Relaxed structures: MgCdSn2P4

In MgCdSn2P4, every Mg atom was replaced by Ca or Sr. Each began in the structure of MgCdSn2P4, and the atoms and the lattice relaxed within its symmetry.

MgCdSn2P4 (I-4), relaxed in r2SCAN+D3(BJ)-ATM:
{"group": "I-4", "cell": {"a": 5.894, "c": 11.493}, "sites": [["Cd", "2d", 0, 0.5, 0.75], ["Mg", "2a", 0, 0, 0], ["P", "8g", 0.2447, 0.253, 0.3764], ["Sn", "2b", 0, 0, 0.5], ["Sn", "2c", 0, 0.5, 0.25]]}

CaCdSn2P4 (I-4), relaxed in PBEsol:
{"group": "I-4", "cell": {"a": 6.153, "c": 11.315}, "sites": [["Ca", "2a", 0, 0, 0], ["Cd", "2d", 0, 0.5, 0.75], ["P", "8g", 0.2281, 0.2373, 0.3694], ["Sn", "2b", 0, 0, 0.5], ["Sn", "2c", 0, 0.5, 0.25]]}

CaCdSn2P4 (I-4), relaxed in r2SCAN+D3(BJ)-ATM:
{"group": "I-4", "cell": {"a": 6.183, "c": 11.26}, "sites": [["Ca", "2a", 0, 0, 0], ["Cd", "2d", 0, 0.5, 0.75], ["P", "8g", 0.2253, 0.238, 0.3697], ["Sn", "2b", 0, 0, 0.5], ["Sn", "2c", 0, 0.5, 0.25]]}

SrCdSn2P4 (I-4), unstable to distortion according to a learned potential, relaxed in PBEsol:
{"group": "I-4", "cell": {"a": 6.386, "c": 10.826}, "sites": [["Cd", "2d", 0, 0.5, 0.75], ["P", "8g", 0.2174, 0.2291, 0.3642], ["Sn", "2b", 0, 0, 0.5], ["Sn", "2c", 0, 0.5, 0.25], ["Sr", "2a", 0, 0, 0]]}

SrCdSn2P4 (I-4), unstable to distortion according to a learned potential, relaxed in r2SCAN+D3(BJ)-ATM:
{"group": "I-4", "cell": {"a": 6.511, "c": 10.365}, "sites": [["Cd", "2d", 0, 0.5, 0.75], ["P", "8g", 0.2135, 0.2293, 0.3634], ["Sn", "2b", 0, 0, 0.5], ["Sn", "2c", 0, 0.5, 0.25], ["Sr", "2a", 0, 0, 0]]}
